Relaxed structures: Sn2TiO4

In Sn2TiO4, one Sn atom in 8 was replaced by Ga or Ge. All runs used one cell of 28 atoms, in which the atoms and the lattice relaxed.

Sn2TiO4 (P42/mbc), relaxed in SG4 (VASP):
{"group": "P4_2/mbc", "cell": {"a": 8.465, "c": 5.909}, "sites": [["O", "8g", 0.1638, 0.3362, 0.25], ["O", "8h", 0.0968, 0.6218, 0], ["Sn", "8h", 0.1454, 0.1604, 0], ["Ti", "4d", 0, 0.5, 0.25]]}

Ga substituting for Sn in Sn2TiO4 (P42/mbc), 1 in 8, spin-polarized, relaxed in HSE06 (our DFT code):
28
Lattice="0 0 5.9147 8.5642 -0.0061 0 -0.0073 8.4029 0" pbc="T T T"
O 3.379 0.989 0
Ga 1.519 1.562 0
Sn 5.532 2.854 0
O 7.682 3.23 0
O 0.842 5.167 0
Sn 3.006 5.531 0
Sn 7.323 7.094 0
O 5.127 7.424 0
O 5.637 1.383 1.48
O 1.35 2.748 1.46
Ti 8.544 4.18 1.47
O 7.204 5.615 1.482
O 2.899 6.993 1.482
Ti 4.261 8.392 1.483
O 3.257 0.804 2.957
Sn 7.126 1.201 2.957
Sn 2.808 2.965 2.957
O 7.531 3.372 2.957
O 1.015 4.972 2.957
Sn 5.725 5.413 2.957
Sn 1.42 7.179 2.957
O 5.27 7.574 2.957
O 5.637 1.383 4.435
Ti 8.544 4.18 4.444
O 7.204 5.615 4.433
O 2.899 6.993 4.432
Ti 4.261 8.392 4.432
O 1.35 2.748 4.454

Ga substituting for Sn in Sn2TiO4 (P42/mbc), 1 in 8, spin-polarized, relaxed in PBEsol (our DFT code):
28
Lattice="0 0 5.9187 8.0836 -0.0125 0 -0.0125 8.7224 0" pbc="T T T"
O 3.135 0.981 0
Ga 1.321 1.667 0
Sn 5.088 2.867 0
O 7.194 3.39 0
O 0.847 5.333 0
Sn 2.978 5.82 0
Sn 7.028 7.298 0
O 4.881 7.724 0
O 5.36 1.407 1.483
O 1.282 2.865 1.468
Ti 8.055 4.342 1.476
O 6.772 5.821 1.485
O 2.701 7.27 1.489
Ti 4.017 8.709 1.492
O 2.994 0.789 2.959
Sn 6.875 1.349 2.959
Sn 2.77 2.975 2.959
O 7.015 3.554 2.959
O 1.042 5.117 2.959
Sn 5.27 5.721 2.959
Sn 1.202 7.331 2.959
O 5.055 7.904 2.959
O 5.36 1.407 4.435
Ti 8.055 4.342 4.443
O 6.772 5.821 4.434
O 2.701 7.27 4.43
Ti 4.017 8.709 4.426
O 1.282 2.865 4.451

Ga substituting for Sn in Sn2TiO4 (P42/mbc), 1 in 8, spin-polarized, relaxed in r2SCAN (our DFT code):
28
Lattice="0 0 5.9231 8.6478 -0.0093 0 -0.0106 8.2961 0" pbc="T T T"
O 3.416 0.995 0
Ga 1.545 1.509 0
Sn 5.612 2.859 0
O 7.763 3.159 0
O 0.841 5.125 0
Sn 3.004 5.416 0
Sn 7.372 7.042 0
O 5.176 7.305 0
O 5.686 1.386 1.483
O 1.356 2.692 1.462
Ti 8.627 4.123 1.471
O 7.278 5.561 1.485
O 2.931 6.881 1.485
Ti 4.3 8.282 1.481
O 3.282 0.797 2.962
Sn 7.173 1.164 2.962
Sn 2.816 2.942 2.962
O 7.597 3.32 2.962
O 1.029 4.916 2.962
Sn 5.797 5.326 2.962
Sn 1.452 7.108 2.962
O 5.326 7.47 2.962
O 5.686 1.386 4.44
O 7.278 5.561 4.438
O 2.931 6.881 4.438
Ti 4.3 8.282 4.442
O 1.356 2.692 4.461
Ti 8.627 4.123 4.452

Ga substituting for Sn in Sn2TiO4 (P42/mbc), 1 in 8, spin-polarized, relaxed in r2SCAN+D3(BJ)-ATM (our DFT code):
28
Lattice="0 0 5.9069 8.6937 -0.0114 0 -0.0128 8.1593 0" pbc="T T T"
O 3.441 0.993 0
Ga 1.557 1.451 0
Sn 5.656 2.851 0
O 7.81 3.085 0
O 0.838 5.059 0
Sn 3.001 5.286 0
Sn 7.401 6.963 0
O 5.2 7.167 0
O 5.711 1.378 1.479
O 1.356 2.63 1.46
Ti 8.672 4.052 1.466
O 7.321 5.482 1.482
O 2.95 6.751 1.481
Ti 4.321 8.144 1.474
O 3.302 0.791 2.953
Sn 7.193 1.11 2.953
Sn 2.815 2.924 2.953
O 7.64 3.254 2.953
O 1.03 4.844 2.953
Sn 5.842 5.204 2.953
Sn 1.475 7.028 2.953
O 5.35 7.336 2.953
O 5.711 1.378 4.428
O 1.356 2.63 4.447
Ti 8.672 4.052 4.441
O 7.321 5.482 4.425
O 2.95 6.751 4.426
Ti 4.321 8.144 4.432

Ge substituting for Sn in Sn2TiO4 (P42/mbc), 1 in 8, relaxed in HSE06 (our DFT code):
28
Lattice="0 0 5.8969 8.5654 0.0337 0 0.0371 8.4189 0" pbc="T T T"
O 3.383 1.048 0
Ge 1.409 1.49 0
Sn 5.554 2.888 0
O 7.728 3.255 0
O 0.861 5.197 0
Sn 3.031 5.572 0
Sn 7.354 7.112 0
O 5.146 7.469 0
O 1.432 2.781 1.404
Ti 4.255 0.026 1.472
O 5.64 1.416 1.478
Ti 8.582 4.221 1.466
O 7.224 5.629 1.481
O 2.926 7.046 1.476
O 3.251 0.84 2.948
Sn 7.124 1.217 2.948
Sn 2.861 2.996 2.948
O 7.6 3.383 2.948
O 1.054 4.977 2.948
Sn 5.737 5.461 2.948
Sn 1.447 7.193 2.948
O 5.305 7.619 2.948
Ti 4.255 0.026 4.425
O 5.64 1.416 4.419
Ti 8.582 4.221 4.431
O 7.224 5.629 4.416
O 2.926 7.046 4.421
O 1.432 2.781 4.493

Ge substituting for Sn in Sn2TiO4 (P42/mbc), 1 in 8, relaxed in PBEsol (our DFT code):
28
Lattice="0 0 5.9013 8.0495 0.035 0 0.0348 8.7788 0" pbc="T T T"
O 3.132 1.061 0
Ge 1.212 1.629 0
Sn 5.08 2.907 0
O 7.207 3.437 0
O 0.864 5.385 0
Sn 2.996 5.912 0
Sn 7.037 7.333 0
O 4.876 7.812 0
O 1.373 2.923 1.41
Ti 3.999 0.028 1.485
O 5.35 1.441 1.482
Ti 8.062 4.405 1.471
O 6.75 5.852 1.483
O 2.703 7.374 1.481
O 2.978 0.836 2.951
Sn 6.86 1.384 2.951
Sn 2.826 3.023 2.951
O 7.055 3.583 2.951
O 1.08 5.146 2.951
Sn 5.247 5.803 2.951
Sn 1.206 7.366 2.951
O 5.066 7.988 2.951
Ti 3.999 0.028 4.416
O 5.35 1.441 4.42
Ti 8.062 4.405 4.43
O 6.75 5.852 4.418
O 2.703 7.374 4.421
O 1.373 2.923 4.492

Ge substituting for Sn in Sn2TiO4 (P42/mbc), 1 in 8, relaxed in r2SCAN (our DFT code):
28
Lattice="0 0 5.906 8.6636 0.033 0 0.0372 8.3024 0" pbc="T T T"
O 3.427 1.059 0
Ge 1.459 1.433 0
Sn 5.651 2.892 0
O 7.823 3.181 0
O 0.86 5.151 0
Sn 3.032 5.45 0
Sn 7.407 7.056 0
O 5.201 7.34 0
O 1.445 2.726 1.404
Ti 4.305 0.024 1.473
O 5.698 1.417 1.481
Ti 8.681 4.161 1.466
O 7.31 5.568 1.484
O 2.965 6.927 1.478
O 3.285 0.835 2.953
Sn 7.182 1.178 2.953
Sn 2.873 2.98 2.953
O 7.683 3.325 2.953
O 1.068 4.917 2.953
Sn 5.824 5.36 2.953
Sn 1.485 7.119 2.953
O 5.369 7.504 2.953
Ti 4.305 0.024 4.433
O 5.698 1.417 4.425
Ti 8.681 4.161 4.44
O 7.31 5.568 4.422
O 2.965 6.927 4.428
O 1.445 2.726 4.502

Ge substituting for Sn in Sn2TiO4 (P42/mbc), 1 in 8, relaxed in SG4 (VASP):
28
Lattice="0 0 5.8951 8.8264 0.0343 0 0.0406 7.963 0" pbc="T T T"
O 3.51 1.054 0
Ge 1.529 1.295 0
Sn 5.811 2.887 0
O 8.002 2.996 0
O 0.848 4.995 0
Sn 3.038 5.118 0
Sn 7.512 6.873 0
O 5.283 6.993 0
O 1.463 2.592 1.404
Ti 4.385 0.017 1.464
O 5.78 1.398 1.478
Ti 0.02 3.959 1.461
O 7.464 5.371 1.482
O 3.044 6.606 1.477
O 3.353 0.817 2.948
Sn 7.258 1.03 2.948
Sn 2.893 2.962 2.948
O 7.841 3.164 2.948
O 1.075 4.741 2.948
Sn 5.98 5.037 2.948
Sn 1.564 6.941 2.948
O 5.462 7.174 2.948
Ti 4.385 0.017 4.431
O 5.78 1.398 4.417
Ti 0.02 3.959 4.434
O 7.464 5.371 4.413
O 3.044 6.606 4.418
O 1.463 2.592 4.491

Ge substituting for Sn in Sn2TiO4 (P42/mbc), 1 in 8, relaxed in r2SCAN+D3(BJ)-ATM (our DFT code):
28
Lattice="0 0 5.8907 8.7153 0.0319 0 0.0369 8.163 0" pbc="T T T"
O 3.453 1.057 0
Ge 1.483 1.376 0
Sn 5.703 2.884 0
O 7.876 3.107 0
O 0.858 5.084 0
Sn 3.031 5.319 0
Sn 7.438 6.976 0
O 5.228 7.198 0
O 1.449 2.667 1.402
Ti 4.331 0.021 1.467
O 5.725 1.408 1.478
Ti 8.732 4.09 1.461
O 7.359 5.488 1.481
O 2.989 6.796 1.475
O 3.308 0.829 2.945
Sn 7.206 1.125 2.945
Sn 2.875 2.964 2.945
O 7.732 3.257 2.945
O 1.068 4.845 2.945
Sn 5.876 5.234 2.945
Sn 1.511 7.037 2.945
O 5.396 7.366 2.945
Ti 4.331 0.021 4.424
O 5.725 1.408 4.413
Ti 8.732 4.09 4.43
O 7.359 5.488 4.41
O 2.989 6.796 4.416
O 1.449 2.667 4.489
